Relaxed structures: BaCu

Biaxial strain was applied to BaCu in the (11-20) plane. Positive strain is tensile. The atoms and the rest of the lattice relaxed, so that the only stress is the imposed one.

BaCu (P63/mmc), +1.2% biaxial strain in the (11-20) plane, relaxed in PBE (GPAW):
{"group": "Cmcm", "cell": {"a": 4.469, "b": 7.878, "c": 16.849}, "sites": [["Ba", "8f", 0, 0.3348, 0.1254], ["Cu", "4c", 0, 0.001, 0.25], ["Cu", "4c", 0, 0.3317, 0.75]]}

BaCu (P63/mmc), +2.4% biaxial strain in the (11-20) plane, relaxed in PBE (GPAW):
{"group": "Cmcm", "cell": {"a": 4.448, "b": 7.971, "c": 17.049}, "sites": [["Ba", "8f", 0, 0.3371, 0.1267], ["Cu", "4c", 0, 0.0031, 0.25], ["Cu", "4c", 0, 0.3292, 0.75]]}

BaCu (P63/mmc), +3.6% biaxial strain in the (11-20) plane, relaxed in PBE (GPAW):
{"group": "Cmcm", "cell": {"a": 4.424, "b": 8.065, "c": 17.249}, "sites": [["Ba", "8f", 0, 0.3374, 0.128], ["Cu", "4c", 0, 0.0032, 0.25], ["Cu", "4c", 0, 0.329, 0.75]]}

BaCu (P63/mmc), +3.6% biaxial strain in the (11-20) plane, other dimensions held, relaxed in PBE (GPAW):
{"group": "Cmcm", "cell": {"a": 4.494, "b": 8.065, "c": 17.249}, "sites": [["Ba", "8f", 0, 0.3359, 0.1287], ["Cu", "4c", 0, 0.0022, 0.25], ["Cu", "4c", 0, 0.3308, 0.75]]}
